Relaxed structures: La3SnSb2

One point defect at a time was put into La3SnSb2: Sn vacancy; Sn-on-Sb antisite; O interstitial. The perfect cell has 30 atoms. Its lattice was held, and the atoms relaxed.

La3SnSb2 (Immm), relaxed in PBEsol:
{"group": "Immm", "cell": {"a": 4.492, "b": 6.445, "c": 13.915}, "sites": [["La", "2a", 0, 0, 0], ["La", "4i", 0, 0, 0.3291], ["Sb", "4j", 0, 0.5, 0.334], ["Sn", "2d", 0, 0.5, 0]]}

A neutral Sn vacancy in La3SnSb2 (Immm), 30-atom cell, relaxed in r2SCAN:
{"group": "C2/m", "cell": {"a": 15.195, "b": 14.179, "c": 11.247, "beta": 118.79}, "sites": [["La", "2c", 0, 0, 0.5], ["La", "4h", 0, 0.334, 0.5], ["La", "4i", 0.1027, 0.5, 0.9026], ["La", "4i", 0.2105, 0, 0.3217], ["La", "8j", 0.1048, 0.1784, 0.8924], ["La", "8j", 0.1988, 0.3325, 0.2994], ["Sb", "4g", 0, 0.3309, 0], ["Sb", "8j", 0.0983, 0.1665, 0.3963], ["Sb", "8j", 0.2052, 0.337, 0.8006], ["Sn", "4i", 0.0971, 0.5, 0.3944], ["Sn", "4i", 0.1949, 0, 0.8027]]}

A neutral Sn vacancy in La3SnSb2 (Immm), 30-atom cell, relaxed in PBEsol:
{"group": "C2/m", "cell": {"a": 14.937, "b": 13.915, "c": 11.056, "beta": 118.78}, "sites": [["La", "2c", 0, 0, 0.5], ["La", "4h", 0, 0.3319, 0.5], ["La", "4i", 0.1015, 0.5, 0.9012], ["La", "4i", 0.2067, 0, 0.3134], ["La", "8j", 0.1032, 0.1759, 0.8957], ["La", "8j", 0.1994, 0.3311, 0.3], ["Sb", "4g", 0, 0.3321, 0], ["Sb", "8j", 0.0985, 0.1662, 0.3969], ["Sb", "8j", 0.2033, 0.3358, 0.8005], ["Sn", "4i", 0.0984, 0.5, 0.3972], ["Sn", "4i", 0.1967, 0, 0.8016]]}

A neutral Sn-on-Sb antisite in La3SnSb2 (Immm), 30-atom cell, relaxed in r2SCAN:
30
Lattice="-6.8542 -3.2779 -7.0897 -6.8542 -3.2779 7.0897 -9.1389 6.5558 0" pbc="T T T"
Sb -9.133 -3.281 -4.735
La -13.712 0.041 -4.658
La -9.141 -0.012 -4.666
Sb -13.707 3.28 -4.736
La -11.396 -3.286 -2.413
La -6.847 -3.268 -2.419
Sb -15.993 0.004 -2.35
Sb -11.422 0.002 -2.355
Sb -6.854 0 -2.361
La -11.424 3.278 -2.419
La -13.705 -6.55 -0.005
Sn -13.708 -3.278 -0.01
Sn -9.145 -3.272 -0.005
La -18.278 0 -0.001
La -13.712 -0.005 -0.005
La -9.16 0.008 -0.021
La -4.548 -0.008 -0.021
Sn -13.716 3.28 0.012
Sn -9.132 3.276 0.012
Sn -6.854 0 2.346
La -11.422 -3.266 2.424
Sb -15.995 -0.002 2.354
Sb -11.43 0.003 2.355
La -15.99 3.237 2.432
La -11.424 3.278 2.428
Sb -9.14 -3.28 4.735
La -13.715 -0.009 4.671
La -9.166 0.008 4.677
Sb -13.709 3.274 4.74
Sn -11.417 -0.006 7.085

A neutral Sn-on-Sb antisite in La3SnSb2 (Immm), 30-atom cell, relaxed in PBEsol:
30
Lattice="-6.7374 -3.2224 -6.9577 -6.7374 -3.2224 6.9577 -8.9832 6.4447 0" pbc="T T T"
Sb -8.979 -3.225 -4.648
La -13.476 0.041 -4.57
La -8.984 -0.01 -4.58
Sb -13.474 3.227 -4.648
La -11.197 -3.23 -2.364
La -6.732 -3.214 -2.377
La -11.229 3.222 -2.377
Sb -15.72 0.004 -2.307
Sb -11.228 0 -2.311
Sb -6.737 0 -2.315
Sn -13.475 -3.222 -0.013
Sn -8.982 -3.218 -0.001
La -17.966 0 -0.001
La -13.478 -0.004 -0.006
La -9.004 0.005 -0.022
La -4.471 -0.005 -0.022
Sn -13.479 3.225 0.01
Sn -8.979 3.22 0.01
Sn -4.492 3.218 -0.001
Sb -15.721 -0.004 2.31
Sb -11.234 0.003 2.309
Sn -6.737 0 2.308
La -11.228 -3.213 2.378
La -15.719 3.182 2.387
La -11.229 3.222 2.385
Sb -8.984 -3.222 4.646
La -13.48 -0.008 4.581
La -9.015 0.007 4.594
Sb -13.476 3.218 4.651
La -6.735 -3.218 6.952

A neutral O interstitial in La3SnSb2 (Immm), 30-atom cell, relaxed in r2SCAN:
31
Lattice="-6.8542 -3.2779 -7.0897 -6.8542 -3.2779 7.0897 -9.1389 6.5558 0" pbc="T T T"
Sb -9.156 -3.318 -4.785
Sb -13.716 3.249 -4.806
La -13.727 -0.023 -4.749
La -9.256 -0.082 -4.56
La -16.026 3.228 -2.474
La -11.429 3.216 -2.469
La -11.638 -3.416 -2.394
Sb -15.959 -0.056 -2.397
Sb -11.53 -0.087 -2.35
Sb -6.857 -0.055 -2.392
O -13.698 -4.211 -1.408
La -13.692 -6.317 -0.143
Sn -9.21 -3.334 -0.052
La -18.261 -0.046 -0.053
Sn -13.702 3.347 -0.056
Sn -9.12 3.271 -0.083
La -9.173 -0.026 -0.05
La -4.544 -0.002 -0.044
La -13.716 0.172 -0.007
Sn -13.771 -2.998 0.333
Sb -6.861 -0.029 2.194
Sb -15.986 -0.06 2.329
Sb -11.387 -0.052 2.333
La -15.987 3.221 2.326
La -11.38 3.254 2.36
La -11.348 -3.315 2.475
La -13.67 -0.055 4.618
Sb -13.642 3.16 4.64
Sb -9.131 -3.402 4.691
La -8.922 -0.117 4.692
Sn -11.348 -0.033 7.051

A neutral O interstitial in La3SnSb2 (Immm), 30-atom cell, relaxed in PBEsol:
31
Lattice="-6.7374 -3.2224 -6.9577 -6.7374 -3.2224 6.9577 -8.9832 6.4447 0" pbc="T T T"
Sb -9.004 -3.267 -4.691
La -13.492 -0.027 -4.663
Sb -13.484 3.189 -4.711
La -9.099 -0.079 -4.483
Sb -15.688 -0.06 -2.351
Sb -6.739 -0.063 -2.352
La -11.238 3.148 -2.43
La -15.752 3.168 -2.426
La -11.437 -3.353 -2.345
Sb -11.34 -0.091 -2.305
O -13.466 -4.166 -1.399
La -13.459 -6.209 -0.125
Sn -9.038 -3.264 -0.056
La -17.954 -0.035 -0.051
La -9.018 -0.016 -0.056
La -4.467 0.013 -0.051
Sn -8.975 3.228 -0.085
Sn -13.465 3.309 -0.056
La -13.483 0.177 0
Sn -13.522 -2.926 0.344
Sb -6.744 -0.03 2.147
Sb -15.717 -0.063 2.286
Sb -11.189 -0.055 2.29
La -15.715 3.166 2.284
La -11.188 3.194 2.319
La -11.149 -3.26 2.43
La -13.438 -0.063 4.53
Sb -8.967 -3.36 4.608
La -8.771 -0.116 4.614
Sb -13.411 3.097 4.552
Sn -11.167 -0.019 6.914
